Relaxed structures: MoFeGa

In MoFeGa, one Mo atom in 9 was replaced by Ti or V. All runs used one cell of 27 atoms, in which the atoms and the lattice relaxed.

MoFeGa (P-62m), relaxed in r2SCAN:
{"group": "P-62m", "cell": {"a": 6.996, "c": 2.774}, "sites": [["Fe", "1a", 0, 0, 0], ["Fe", "2d", "1/3", "2/3", 0.5], ["Ga", "3g", 0, 0.2948, 0.5], ["Mo", "3f", 0, 0.635, 0]]}

MoFeGa (P-62m), relaxed in r2SCAN+SOC:
{"group": "P-62m", "cell": {"a": 6.996, "c": 2.774}, "sites": [["Fe", "1a", 0, 0, 0], ["Fe", "2d", "1/3", "2/3", 0.5], ["Ga", "3g", 0, 0.7053, 0.5], ["Mo", "3f", 0, 0.365, 0]]}

MoFeGa (P-62m), relaxed in HSE06:
{"group": "P-62m", "cell": {"a": 6.971, "c": 2.757}, "sites": [["Fe", "1a", 0, 0, 0], ["Fe", "2d", "1/3", "2/3", 0.5], ["Ga", "3g", 0, 0.7077, 0.5], ["Mo", "3f", 0, 0.3672, 0]]}

MoFeGa (P-62m), relaxed in HSE12:
{"group": "P-62m", "cell": {"a": 6.958, "c": 2.753}, "sites": [["Fe", "1a", 0, 0, 0], ["Fe", "2d", "1/3", "2/3", 0.5], ["Ga", "3g", 0, 0.2911, 0.5], ["Mo", "3f", 0, 0.6315, 0]]}

Ti substituting for Mo in MoFeGa (P-62m), 1 in 9, relaxed in r2SCAN:
{"group": "Amm2", "cell": {"a": 8.364, "b": 12.099, "c": 6.986}, "sites": [["Fe", "2a", 0, 0, 0.9871], ["Fe", "4c", 0.3339, 0, 0.0033], ["Fe", "4e", 0.5, 0.1668, 0.4981], ["Fe", "8f", 0.171, 0.1678, 0.5013], ["Ga", "2b", 0.5, 0, 0.7086], ["Ga", "4c", 0.1719, 0, 0.703], ["Ga", "4e", 0.5, 0.1491, 0.1446], ["Ga", "8f", 0.1636, 0.1453, 0.1488], ["Mo", "4c", 0.3407, 0, 0.3628], ["Mo", "4d", 0, 0.1814, 0.8156], ["Mo", "8f", 0.3311, 0.1839, 0.8179], ["Ti", "2a", 0, 0, 0.3771]]}

Ti substituting for Mo in MoFeGa (P-62m), 1 in 9, relaxed in PBEsol:
{"group": "Amm2", "cell": {"a": 8.321, "b": 12.053, "c": 6.957}, "sites": [["Fe", "2a", 0, 0, 0.9879], ["Fe", "4c", 0.3337, 0, 0.0032], ["Fe", "4e", 0.5, 0.1667, 0.4988], ["Fe", "8f", 0.1711, 0.1678, 0.501], ["Ga", "2b", 0.5, 0, 0.708], ["Ga", "4c", 0.1711, 0, 0.7025], ["Ga", "4e", 0.5, 0.1491, 0.1456], ["Ga", "8f", 0.1638, 0.1458, 0.1488], ["Mo", "4c", 0.3397, 0, 0.3629], ["Mo", "4d", 0, 0.1817, 0.8158], ["Mo", "8f", 0.3314, 0.1835, 0.8181], ["Ti", "2a", 0, 0, 0.3749]]}

Ti substituting for Mo in MoFeGa (P-62m), 1 in 9, relaxed in r2SCAN+SOC:
{"group": "Amm2", "cell": {"a": 8.364, "b": 12.101, "c": 6.987}, "sites": [["Fe", "2a", 0, 0, 0.987], ["Fe", "4c", 0.3337, 0, 0.0034], ["Fe", "4e", 0.5, 0.1668, 0.4981], ["Fe", "8f", 0.171, 0.1678, 0.5013], ["Ga", "2b", 0.5, 0, 0.7088], ["Ga", "4c", 0.172, 0, 0.7029], ["Ga", "4e", 0.5, 0.1491, 0.1444], ["Ga", "8f", 0.1635, 0.1454, 0.149], ["Mo", "4c", 0.3409, 0, 0.3626], ["Mo", "4d", 0, 0.1813, 0.8156], ["Mo", "8f", 0.3308, 0.184, 0.8179], ["Ti", "2a", 0, 0, 0.3774]]}

Ti substituting for Mo in MoFeGa (P-62m), 1 in 9, relaxed in HSE06:
{"group": "Amm2", "cell": {"a": 8.327, "b": 12.049, "c": 6.962}, "sites": [["Fe", "2a", 0, 0, 0.9877], ["Fe", "4c", 0.3345, 0, 0.0034], ["Fe", "4e", 0.5, 0.1667, 0.4965], ["Fe", "8f", 0.1706, 0.1673, 0.5016], ["Ga", "2b", 0.5, 0, 0.711], ["Ga", "4c", 0.1731, 0, 0.7066], ["Ga", "4e", 0.5, 0.1483, 0.1421], ["Ga", "8f", 0.1636, 0.1439, 0.148], ["Mo", "4c", 0.3424, 0, 0.3635], ["Mo", "4d", 0, 0.182, 0.8149], ["Mo", "8f", 0.3308, 0.1852, 0.8163], ["Ti", "2a", 0, 0, 0.3836]]}

V substituting for Mo in MoFeGa (P-62m), 1 in 9, relaxed in r2SCAN:
{"group": "Amm2", "cell": {"a": 8.307, "b": 12.087, "c": 6.981}, "sites": [["Fe", "2a", 0, 0, 0.9977], ["Fe", "4c", 0.3329, 0, 0.9999], ["Fe", "4e", 0.5, 0.1669, 0.5002], ["Fe", "8f", 0.1669, 0.1665, 0.4998], ["Ga", "2b", 0.5, 0, 0.7051], ["Ga", "4c", 0.1654, 0, 0.7026], ["Ga", "4e", 0.5, 0.1473, 0.1475], ["Ga", "8f", 0.1645, 0.1461, 0.1489], ["Mo", "4c", 0.3322, 0, 0.3647], ["Mo", "4d", 0, 0.1828, 0.8177], ["Mo", "8f", 0.3326, 0.1827, 0.8177], ["V", "2a", 0, 0, 0.3664]]}

V substituting for Mo in MoFeGa (P-62m), 1 in 9, relaxed in PBEsol:
{"group": "Amm2", "cell": {"a": 8.266, "b": 12.038, "c": 6.955}, "sites": [["Fe", "2a", 0, 0, 0.9978], ["Fe", "4c", 0.3328, 0, 0.9998], ["Fe", "4e", 0.5, 0.1669, 0.5002], ["Fe", "8f", 0.1669, 0.1665, 0.4999], ["Ga", "2b", 0.5, 0, 0.7046], ["Ga", "4c", 0.1654, 0, 0.7019], ["Ga", "4e", 0.5, 0.1475, 0.1477], ["Ga", "8f", 0.1645, 0.1464, 0.1492], ["Mo", "4c", 0.3322, 0, 0.3645], ["Mo", "4d", 0, 0.1826, 0.818], ["Mo", "8f", 0.3326, 0.1826, 0.8178], ["V", "2a", 0, 0, 0.3659]]}

V substituting for Mo in MoFeGa (P-62m), 1 in 9, relaxed in r2SCAN+SOC:
{"group": "Amm2", "cell": {"a": 8.311, "b": 12.083, "c": 6.981}, "sites": [["Fe", "2a", 0, 0, 0.9975], ["Fe", "4c", 0.3329, 0, 0.0002], ["Fe", "4e", 0.5, 0.1668, 0.4999], ["Fe", "8f", 0.1669, 0.1664, 0.4998], ["Ga", "2b", 0.5, 0, 0.7053], ["Ga", "4c", 0.1656, 0, 0.7027], ["Ga", "4e", 0.5, 0.1475, 0.1472], ["Ga", "8f", 0.1644, 0.146, 0.1489], ["Mo", "4c", 0.3328, 0, 0.3645], ["Mo", "4d", 0, 0.1828, 0.8177], ["Mo", "8f", 0.3325, 0.1828, 0.8176], ["V", "2a", 0, 0, 0.3674]]}

V substituting for Mo in MoFeGa (P-62m), 1 in 9, relaxed in HSE06:
{"group": "Amm2", "cell": {"a": 8.261, "b": 12.04, "c": 6.956}, "sites": [["Fe", "2a", 0, 0, 0.9977], ["Fe", "4c", 0.3326, 0, 0.9993], ["Fe", "4e", 0.5, 0.1671, 0.5005], ["Fe", "8f", 0.167, 0.1666, 0.4998], ["Ga", "2b", 0.5, 0, 0.7069], ["Ga", "4c", 0.1653, 0, 0.7051], ["Ga", "4e", 0.5, 0.1459, 0.1468], ["Ga", "8f", 0.1648, 0.1448, 0.1475], ["Mo", "4c", 0.3316, 0, 0.3669], ["Mo", "4d", 0, 0.1844, 0.8165], ["Mo", "8f", 0.3329, 0.1835, 0.8166], ["V", "2a", 0, 0, 0.3692]]}

V substituting for Mo in MoFeGa (P-62m), 1 in 9, relaxed in HSE12 (doubtful: this method may have relaxed the cell to another structure than the given one):
{"group": "Amm2", "cell": {"a": 8.269, "b": 12.014, "c": 6.935}, "sites": [["Fe", "2a", 0, 0, 0.0012], ["Fe", "4c", 0.334, 0, 0.0015], ["Fe", "4e", 0.5, 0.1665, 0.497], ["Fe", "8f", 0.1667, 0.1648, 0.4994], ["Ga", "2b", 0.5, 0, 0.7091], ["Ga", "4c", 0.1671, 0, 0.7098], ["Ga", "4e", 0.5, 0.1473, 0.1428], ["Ga", "8f", 0.1643, 0.1439, 0.1469], ["Mo", "4c", 0.3386, 0, 0.3645], ["Mo", "4d", 0, 0.185, 0.8156], ["Mo", "8f", 0.3322, 0.1844, 0.8146], ["V", "2a", 0, 0, 0.3835]]}
